Relaxed structures: Nb3AsP2

Films of Nb3AsP2 with (100) faces were cut to different thicknesses. Each has the bulk's composition, and bare surfaces. Indices refer to the conventional cell of the ordered crystal (Fdd2). On the tetragonal axes of the simpler crystal in which P and As aren't told apart, (100) is of the type {110}. The in-plane lattice was held at the bulk's, and all atoms relaxed.

Nb3AsP2 (Fdd2), relaxed in PBEsol (GPAW):
{"group": "Fdd2", "cell": {"a": 4.755, "b": 14.258, "c": 11.37}, "sites": [["As", "8a", 0, 0, 0.4153], ["Nb", "8a", 0, 0, 0.8307], ["Nb", "16b", 0.0075, 0.1685, 0.3352], ["P", "16b", 0.0045, 0.1653, 0.9158]]}

The (100) surface of Nb3AsP2 (Fdd2), 3.6 Å film, relaxed in PBEsol (GPAW):
18
Lattice="9.1182 -0.0005 0 -2.0291 8.8896 0 0 0 15.4519" pbc="T T F"
P 3.575 6.826 6.135
P 1.998 0.711 6.316
As 7.811 3.894 6.424
Nb 8.621 1.357 6.935
Nb 5.232 4.884 6.938
Nb 1.14 7.386 6.943
Nb 5.918 0.152 7.305
P 4.681 2.425 7.327
Nb 2.19 2.746 7.726
As 6.092 7.638 7.726
P 1.323 5.104 8.125
Nb -1.168 5.804 8.147
Nb 6.947 2.754 8.509
Nb 3.598 6.188 8.514
Nb -0.595 8.707 8.517
As 2.058 8.482 9.028
P 0.248 2.106 9.136
P 5.859 5.004 9.317

The (100) surface of Nb3AsP2 (Fdd2), 4.8 Å film, relaxed in PBEsol (GPAW):
24
Lattice="9.1182 -0.0005 0 -2.0291 8.8896 0 0 0 16.6411" pbc="T T F"
As 7.296 3.74 6.175
P 3.559 6.676 6.486
P 2.066 0.776 6.563
Nb -0.249 1.804 7.009
Nb 4.964 4.633 7.086
As 6.676 8.069 7.083
Nb 1.245 7.488 7.192
P 4.917 2.127 7.291
P 1.267 5.007 7.296
Nb 4.056 8.799 7.737
Nb -1.296 5.772 7.763
Nb 2.431 2.851 7.898
Nb 6.99 2.851 8.744
Nb 3.264 5.772 8.878
Nb -0.503 8.799 8.904
P 5.826 5.007 9.345
P 0.358 2.127 9.35
Nb 5.804 7.488 9.45
Nb 4.31 1.804 9.632
Nb 0.405 4.633 9.555
As 2.117 8.069 9.559
P 6.625 0.776 10.078
P -1 6.676 10.155
As 2.737 3.74 10.467

The (100) surface of Nb3AsP2 (Fdd2), 5.9 Å film, relaxed in PBEsol (GPAW):
30
Lattice="9.1182 -0.0005 0 -2.0291 8.8896 0 0 0 17.8303" pbc="T T F"
As 7.534 3.721 6.389
P 3.777 6.711 6.522
P 2.24 0.803 6.581
Nb -0.154 1.535 6.672
Nb 1.346 7.38 6.654
Nb 5.03 4.473 6.754
As 6.489 8.03 7.372
P 4.792 2.173 7.65
P 1.09 5.099 7.564
Nb 4.055 8.879 7.833
Nb 2.391 2.926 7.939
Nb -1.323 5.856 7.914
Nb 1.478 0.003 8.936
P 0.218 2.206 8.898
Nb 6.906 2.942 8.915
P 5.647 5.148 8.932
Nb 3.218 5.886 8.894
As 1.905 8.105 8.915
Nb 0.43 4.458 9.916
Nb 5.865 7.426 9.891
Nb 4.21 1.484 9.998
P 6.626 0.71 10.181
P -0.845 6.642 10.266
As 2.841 3.668 10.458
Nb -0.303 1.455 11.076
Nb 5.076 4.636 11.159
P 3.829 6.807 11.249
Nb 1.322 7.4 11.176
P 2.158 0.73 11.308
As 7.525 3.728 11.441

The (100) surface of Nb3AsP2 (Fdd2), 7.1 Å film, relaxed in PBEsol (GPAW):
36
Lattice="9.1182 -0.0005 0 -2.0291 8.8896 0 0 0 19.0195" pbc="T T F"
As 7.472 3.675 6.358
P 3.72 6.709 6.486
P 2.168 0.764 6.561
Nb -0.227 1.549 6.729
Nb 1.317 7.404 6.675
Nb 5.039 4.555 6.819
As 6.465 8.029 7.45
P 4.772 2.214 7.642
P 1.058 5.125 7.609
Nb 6.066 0.019 7.722
Nb 2.358 2.935 7.78
Nb 7.77 5.836 7.841
Nb 6.923 2.959 8.922
Nb 3.244 5.952 8.893
As 1.948 8.154 8.924
Nb 1.492 0.025 8.954
P 0.277 2.221 8.952
P 5.697 5.153 9.033
P 6.711 0.709 9.986
Nb 4.258 1.507 10.126
As 2.962 3.709 10.095
Nb 0.477 4.47 10.065
P -0.737 6.666 10.068
Nb 5.909 7.404 10.098
Nb 8.784 1.392 11.178
Nb 1.343 7.38 11.239
Nb 5.052 4.464 11.297
P 2.073 0.68 11.41
P 3.758 6.659 11.378
As 7.479 3.584 11.569
Nb 6.053 0.11 12.2
Nb 2.331 2.959 12.345
Nb -1.241 5.994 12.291
P 4.734 2.264 12.533
P 1.153 5.209 12.459
As 6.457 8.12 12.662
